Relaxed structures: VW

The crystal structure of VW was changed from Cmmm to CuPt type or CsCl type. The composition was held, and the atoms and the lattice relaxed within each structure's symmetry.

VW (R-3m), unstable to distortion according to a learned potential, relaxed in PBE (Quantum ESPRESSO):
{"group": "R-3m", "cell": {"a": 2.929, "c": 12.262}, "sites": [["V", "3a", 0, 0, 0], ["W", "3b", 0, 0, 0.5]]}

VW (Pm-3m), relaxed in PBE (Quantum ESPRESSO):
{"group": "Pm-3m", "cell": {"a": 3.08}, "sites": [["V", "1a", 0, 0, 0], ["W", "1b", 0.5, 0.5, 0.5]]}
